Relaxed structures: WMo3O12

Biaxial strain was applied to WMo3O12 in the (001) plane. Positive strain is tensile. Indices refer to the conventional cell of the ordered crystal (Pm). The atoms and the rest of the lattice relaxed, so that the only stress is the imposed one.

WMo3O12 (Pm), -2.4% biaxial strain in the (001) plane, relaxed in rVV10:
{"group": "Pm", "cell": {"a": 3.813, "b": 3.641, "c": 14.741, "beta": 90.17}, "sites": [["Mo", "1a", 0.9432, 0, 0.1067], ["Mo", "1b", 0.0551, 0.5, 0.8928], ["Mo", "1b", 0.4467, 0.5, 0.3919], ["O", "1a", 0.02, 0, 0.5877], ["O", "1a", 0.4817, 0, 0.0867], ["O", "1a", 0.5106, 0, 0.4331], ["O", "1a", 0.5299, 0, 0.7233], ["O", "1a", 0.9693, 0, 0.2213], ["O", "1a", 0.9904, 0, 0.9335], ["O", "1b", 0.0085, 0.5, 0.0671], ["O", "1b", 0.03, 0.5, 0.7784], ["O", "1b", 0.4698, 0.5, 0.2776], ["O", "1b", 0.4988, 0.5, 0.5667], ["O", "1b", 0.5169, 0.5, 0.9134], ["O", "1b", 0.9852, 0.5, 0.4123], ["W", "1a", 0.5438, 0, 0.6074]]}

WMo3O12 (Pm), -1.2% biaxial strain in the (001) plane, relaxed in rVV10:
{"group": "Pm", "cell": {"a": 3.86, "b": 3.686, "c": 14.429, "beta": 90.12}, "sites": [["Mo", "1a", 0.937, 0, 0.1057], ["Mo", "1b", 0.0619, 0.5, 0.8937], ["Mo", "1b", 0.4397, 0.5, 0.3928], ["O", "1a", 0.0206, 0, 0.588], ["O", "1a", 0.4813, 0, 0.0873], ["O", "1a", 0.5072, 0, 0.433], ["O", "1a", 0.5314, 0, 0.7247], ["O", "1a", 0.9688, 0, 0.2227], ["O", "1a", 0.9939, 0, 0.9334], ["O", "1b", 0.0055, 0.5, 0.0672], ["O", "1b", 0.0314, 0.5, 0.777], ["O", "1b", 0.4689, 0.5, 0.2762], ["O", "1b", 0.4995, 0.5, 0.5671], ["O", "1b", 0.5178, 0.5, 0.9128], ["O", "1b", 0.984, 0.5, 0.4117], ["W", "1a", 0.5513, 0, 0.6064]]}
